Mg4ZnTe5 (R3m)

Mg4ZnTe5 was modelled from Cd4ZnS5 (R3m) by replacing Cd by Mg, then replacing S by Te.

HSE06: hybrid DFT (our DFT code), gave the structure
r2SCAN: meta-GGA DFT (our DFT code), relaxed for itself
SevenNet-l3i5: machine-learned potential, relaxed for itself
TASK: meta-GGA DFT (VASP), at the HSE06 geometry

Computing times, on virtual CPUs of a shared AMD EPYC server
Method | k-points | One run
HSE06 (our DFT code) | 4×4×4 | 3.1 min on 4 CPUs
r2SCAN (our DFT code) | 7×7×7 | 3.2 min on 1 CPU
TASK (VASP) | 7×7×7 | not given
r2SCAN+D4 (our DFT code) | 7×7×7 | 2.2 min on 1 CPU
DD-RSH-CAM (VASP) | 4×4×4 | not given
SevenNet-l3i5 | n/a | under 1 s on 1 CPU
One run is the wall time to compute the 10-atom cell from scratch, at fixed geometry with those k-points, plus any analysis of its bands, orbitals and charges, which differs between methods. One run of DD-RSH-CAM (VASP) leaves out the run for its permittivity. Semilocal runs correct the energies, forces and stresses of HSE06 (our DFT code) for a coarse k-mesh, and a single run's time leaves them out.

Spin-orbit coupling is left out of the properties listed below, though the crystal holds Te. TASK is a meta-GGA for band gaps, whose exchange depends strongly on the kinetic energy density, with LDA correlation. The HSE06 k-mesh is coarse, which can put its gap about 0.05 eV off.

Property | Method and value
Band gap (eV) | HSE06 gives 2.51, r2SCAN gives 2.09, TASK gives 2.86
Formation energy (eV/atom) | HSE06 gives −0.948, r2SCAN gives −0.949, SevenNet-l3i5 gives −0.793
Volume per atom (Å³) | HSE06 gives 32.78, r2SCAN gives 32.71, SevenNet-l3i5 gives 33.56
Bulk modulus (GPa) | SevenNet-l3i5 gives 33
Harmonic-mean electron mass (m_e) | r2SCAN gives 0.187, TASK gives 0.235
Harmonic-mean hole mass (m_e) | r2SCAN gives 0.42, TASK gives 0.50
Shear modulus (GPa) | SevenNet-l3i5 gives 13
Debye temperature from elasticity (K) | SevenNet-l3i5 gives 186
Highest TO phonon at Γ (cm⁻¹) | HSE06 gives 287, r2SCAN gives 287, SevenNet-l3i5 gives 239

In HSE06 the gap is direct.

At 0 K, HSE06 finds no imaginary vibration at the zone centre.

The crystal is trigonal, R3m (No. 160, hexagonal axes), with a = 4.519 Å, c = 55.599 Å. Its sites are Te 3a (0, 0, 0.9503), 3a (0, 0, 0.7524), 3a (0, 0, 0.5491), 3a (0, 0, 0.3513), 3a (0, 0, 0.1532); Zn 3a (0, 0, 0.2012); Mg 3a (0, 0, 0.0006), 3a (0, 0, 0.8027), 3a (0, 0, 0.5995), 3a (0, 0, 0.4016). Mg has 4 Te at 2.78 to 2.80 Å; Zn has 4 Te at 2.67 to 2.73 Å.